Relaxed structures: K3H2F

In K3H2F, a fraction x of the K atoms was replaced by Cs. Every composition used one cell of 12 atoms with 6 of these sites, and the atoms and the lattice relaxed.

K3H2F (Immm), relaxed in HSE06 (our DFT code):
{"group": "Immm", "cell": {"a": 3.922, "b": 5.544, "c": 11.801}, "sites": [["F", "2d", 0, 0.5, 0], ["H", "4j", 0, 0.5, 0.3337], ["K", "2a", 0, 0, 0], ["K", "4i", 0, 0, 0.3409]]}

K3H2F (Immm), relaxed in PBEsol (our DFT code):
{"group": "Immm", "cell": {"a": 3.874, "b": 5.473, "c": 11.658}, "sites": [["F", "2d", 0, 0.5, 0], ["H", "4j", 0, 0.5, 0.3335], ["K", "2a", 0, 0, 0], ["K", "4i", 0, 0, 0.3411]]}

K3H2F (Immm), relaxed in SCAN+rVV10 (VASP):
{"group": "Immm", "cell": {"a": 3.864, "b": 5.454, "c": 11.617}, "sites": [["F", "2d", 0, 0.5, 0], ["H", "4j", 0, 0.5, 0.3331], ["K", "2a", 0, 0, 0], ["K", "4i", 0, 0, 0.3416]]}

K3H2F (Immm), relaxed in r2SCAN+D3(BJ)-ATM+SOC (our DFT code):
{"group": "Immm", "cell": {"a": 3.873, "b": 5.468, "c": 11.643}, "sites": [["F", "2d", 0, 0.5, 0], ["H", "4j", 0, 0.5, 0.3332], ["K", "2a", 0, 0, 0], ["K", "4i", 0, 0, 0.3414]]}

CsK5H4F2 (C2/m), relaxed in PBEsol (our DFT code):
{"group": "C2/m", "cell": {"a": 6.852, "b": 11.899, "c": 6.837, "beta": 109.23}, "sites": [["Cs", "2a", 0, 0, 0], ["F", "4i", 0.2377, 0.5, 0.2604], ["H", "8j", 0.235, 0.3232, 0.7419], ["K", "2d", 0, 0.5, 0.5], ["K", "4g", 0, 0.341, 0], ["K", "4h", 0, 0.1602, 0.5]]}

CsK5H4F2 (C2/m), relaxed in r2SCAN (our DFT code):
{"group": "C2/m", "cell": {"a": 6.911, "b": 11.971, "c": 6.893, "beta": 109.33}, "sites": [["Cs", "2a", 0, 0, 0], ["F", "4i", 0.2362, 0.5, 0.2618], ["H", "8j", 0.2342, 0.3223, 0.7415], ["K", "2d", 0, 0.5, 0.5], ["K", "4g", 0, 0.3421, 0], ["K", "4h", 0, 0.159, 0.5]]}

CsK5H4F2 (C2/m), relaxed in r2SCAN+D3(BJ)-ATM+SOC (our DFT code):
{"group": "C2/m", "cell": {"a": 6.865, "b": 11.885, "c": 6.846, "beta": 109.36}, "sites": [["Cs", "2a", 0, 0, 0], ["F", "4i", 0.2359, 0.5, 0.2618], ["H", "8j", 0.2341, 0.322, 0.7413], ["K", "2d", 0, 0.5, 0.5], ["K", "4g", 0, 0.3417, 0], ["K", "4h", 0, 0.159, 0.5]]}

Cs3K3H4F2 (C2), relaxed in PBEsol (our DFT code):
{"group": "C2", "cell": {"a": 7.2, "b": 12.453, "c": 7.17, "beta": 110.86}, "sites": [["Cs", "2a", 0, 0.3401, 0], ["Cs", "2a", 0, 0.6632, 0], ["Cs", "2b", 0, 0.8405, 0.5], ["F", "4c", 0.2348, 0.008, 0.75], ["H", "4c", 0.2364, 0.1481, 0.2645], ["H", "4c", 0.2389, 0.3445, 0.7413], ["K", "2a", 0, 0.0022, 0], ["K", "2b", 0, 0.1533, 0.5], ["K", "2b", 0, 0.4996, 0.5]]}

Cs3K3H4F2 (C2), relaxed in SCAN+rVV10 (VASP):
{"group": "C2", "cell": {"a": 7.192, "b": 12.492, "c": 7.154, "beta": 110.69}, "sites": [["Cs", "2a", 0, 0.3412, 0], ["Cs", "2a", 0, 0.6643, 0], ["Cs", "2b", 0, 0.84, 0.5], ["F", "4c", 0.2336, 0.0088, 0.7492], ["H", "4c", 0.2349, 0.1465, 0.2654], ["H", "4c", 0.2375, 0.3449, 0.7397], ["K", "2a", 0, 0.0016, 0], ["K", "2b", 0, 0.1528, 0.5], ["K", "2b", 0, 0.4997, 0.5]]}

Cs3K3H4F2 (C2), relaxed in r2SCAN+D3(BJ)-ATM+SOC (our DFT code):
{"group": "C2", "cell": {"a": 7.221, "b": 12.539, "c": 7.18, "beta": 110.74}, "sites": [["Cs", "2a", 0, 0.3407, 0], ["Cs", "2a", 0, 0.6639, 0], ["Cs", "2b", 0, 0.84, 0.5], ["F", "4c", 0.2337, 0.0088, 0.7491], ["H", "4c", 0.2351, 0.1467, 0.2654], ["H", "4c", 0.2379, 0.3451, 0.7403], ["K", "2a", 0, 0.0019, 0], ["K", "2b", 0, 0.1526, 0.5], ["K", "2b", 0, 0.4997, 0.5]]}

Cs5KH4F2 (C2/m), relaxed in PBEsol (our DFT code):
{"group": "C2/m", "cell": {"a": 7.424, "b": 12.817, "c": 7.411, "beta": 110.09}, "sites": [["Cs", "2a", 0, 0, 0], ["Cs", "4g", 0, 0.3401, 0], ["Cs", "4h", 0, 0.1587, 0.5], ["F", "4i", 0.2376, 0.5, 0.2538], ["H", "8j", 0.2349, 0.3426, 0.7374], ["K", "2d", 0, 0.5, 0.5]]}

Cs5KH4F2 (C2/m), relaxed in r2SCAN (our DFT code):
{"group": "C2/m", "cell": {"a": 7.524, "b": 13.016, "c": 7.506, "beta": 110.04}, "sites": [["Cs", "2a", 0, 0, 0], ["Cs", "4g", 0, 0.3416, 0], ["Cs", "4h", 0, 0.1576, 0.5], ["F", "4i", 0.2353, 0.5, 0.2564], ["H", "8j", 0.2342, 0.3432, 0.7369], ["K", "2d", 0, 0.5, 0.5]]}

Cs5KH4F2 (C2/m), relaxed in r2SCAN+D3(BJ)-ATM+SOC (our DFT code):
{"group": "C2/m", "cell": {"a": 7.468, "b": 12.927, "c": 7.449, "beta": 109.99}, "sites": [["Cs", "2a", 0, 0, 0], ["Cs", "4g", 0, 0.3404, 0], ["Cs", "4h", 0, 0.1581, 0.5], ["F", "4i", 0.2343, 0.5, 0.2571], ["H", "8j", 0.2342, 0.3432, 0.7368], ["K", "2d", 0, 0.5, 0.5]]}

Cs3H2F (started in Immm), relaxed in SCAN+rVV10 (VASP):
{"group": "C2/m", "cell": {"a": 7.52, "b": 13.122, "c": 4.336, "beta": 125.14}, "sites": [["Cs", "2a", 0, 0, 0], ["Cs", "4g", 0, 0.3427, 0], ["F", "2d", 0, 0.5, 0.5], ["H", "4h", 0, 0.1683, 0.5]]}

Cs3H2F (Immm), relaxed in r2SCAN+D3(BJ)-ATM+SOC (our DFT code):
{"group": "Immm", "cell": {"a": 4.36, "b": 6.184, "c": 13.174}, "sites": [["Cs", "2a", 0, 0, 0], ["Cs", "4i", 0, 0, 0.3422], ["F", "2d", 0, 0.5, 0], ["H", "4j", 0, 0.5, 0.332]]}
